Relaxed structures: V3C

The outermost plane of V on both faces of a (100) film of V3C was replaced by Nb or W. The film has 16 atoms in its cell. They relaxed, at the in-plane lattice that an earlier step gave it.

A (100) film of V3C, about 8 Å thick, spin-polarized, relaxed in PBEsol:
16
Lattice="7.8265 0 0 0 2.7817 0 0 0 19.2204" pbc="T T F"
C 0 2.526 6.333
V 1.355 1.132 6.542
V 6.471 1.132 6.542
V 3.913 0.089 6.652
V 0 2.611 8.548
C 3.913 0.353 8.638
V 2.517 1.723 8.58
V 5.31 1.723 8.58
V 1.396 1.059 10.64
V 6.43 1.059 10.64
C 0 2.429 10.583
V 3.913 0.17 10.672
V 0 2.693 12.568
V 2.558 1.65 12.679
V 5.269 1.65 12.679
C 3.913 0.256 12.888

A (100) film of V3C, about 8 Å thick, with Nb for the outermost V, relaxed in PBEsol:
16
Lattice="7.8265 0 0 0 2.7817 0 0 0 19.556" pbc="T T F"
C 0 2.556 6.306
Nb 1.484 1.167 6.487
Nb 6.343 1.167 6.487
Nb 3.913 0.091 6.633
V 0 2.611 8.654
C 3.913 0.357 8.829
V 2.528 1.734 8.791
V 5.298 1.734 8.791
C 0 2.425 10.727
V 1.385 1.048 10.765
V 6.441 1.048 10.765
V 3.913 0.171 10.902
Nb 0 2.691 12.923
Nb 2.43 1.614 13.068
Nb 5.397 1.614 13.068
C 3.913 0.226 13.249

A (100) film of V3C, about 8 Å thick, with W for the outermost V, relaxed in PBEsol:
16
Lattice="7.8265 0 0 0 2.7817 0 0 0 19.556" pbc="T T F"
C 0 2.687 6.279
W 1.459 1.294 6.578
W 6.368 1.294 6.578
W 3.913 0.095 6.761
V 0 2.674 8.68
C 3.913 0.326 8.83
V 2.506 1.711 8.775
V 5.32 1.711 8.775
C 0 2.456 10.726
V 1.407 1.07 10.781
V 6.419 1.07 10.781
V 3.913 0.107 10.876
W 0 2.687 12.794
W 2.454 1.488 12.978
W 5.372 1.488 12.978
C 3.913 0.095 13.277
